Cr5Re2 (I4/mmm)

Cr5Re2 was modelled from Nb5W2 (I4/mmm) by replacing Nb by Cr, then replacing W by Re.

We optimised the atoms and lattice with plane-wave r2SCAN in VASP, keeping the symmetry. For comparison we relaxed it with PBEsol (VASP), the machine-learned potential PET-OMat-S and vdW-DF2 (VASP).

Computing times, on virtual CPUs of a shared Intel Xeon server
Method | k-points | One run
r2SCAN (VASP) | 13×13×13 | 5.7 min on 2 CPUs
PBEsol (VASP) | 13×13×13 | 1.9 min on 4 CPUs
vdW-DF2 (VASP) | 13×13×13 | 5.1 min on 2 CPUs
revTPSS (VASP) | 13×13×13 | 10 min on 1 CPU
PET-OMat-S | n/a | under 1 s on 1 CPU
One run is the wall time to compute the 7-atom cell from scratch, at fixed geometry with those k-points, plus any analysis of its bands, orbitals and charges, which differs between methods.

The properties listed below are for a state with no moment on Cr. vdW-DF2 is the second nonlocal van der Waals functional, made for molecules. The density of states is a broadened average over interpolated bands, and can be 20% or more from the value at the Fermi level itself. A review of the runs doubts the formation energy from r2SCAN (VASP), as the reference from which the result counts may be unsound.

Tetragonal, I4/mmm (No. 139), with a = 2.864 Å, c = 20.923 Å
Cr 2a (0, 0, 0), 4e (0, 0, 0.1317), 4e (0, 0, 0.4329)
Re 4e (0, 0, 0.2935)

Method | Formation energy (eV/atom) | Volume per atom (Å³) | Bulk modulus (GPa) | Density of states at E_F (states/eV per atom)
r2SCAN | 0.221 | 12.26 | n/a | 0.87
PBEsol | 0.040 | 12.14 | n/a | 0.93
PET-OMat-S | 0.040 | 12.58 | 254 | n/a
vdW-DF2 | 0.039 | 13.24 | n/a | 1.02

It has no band gap in r2SCAN, and the states at the Fermi level are mainly Cr d and Re d.

At 0 K, PET-OMat-S finds no imaginary vibration in a supercell of 28 atoms. In r2SCAN it is unstable against its elements.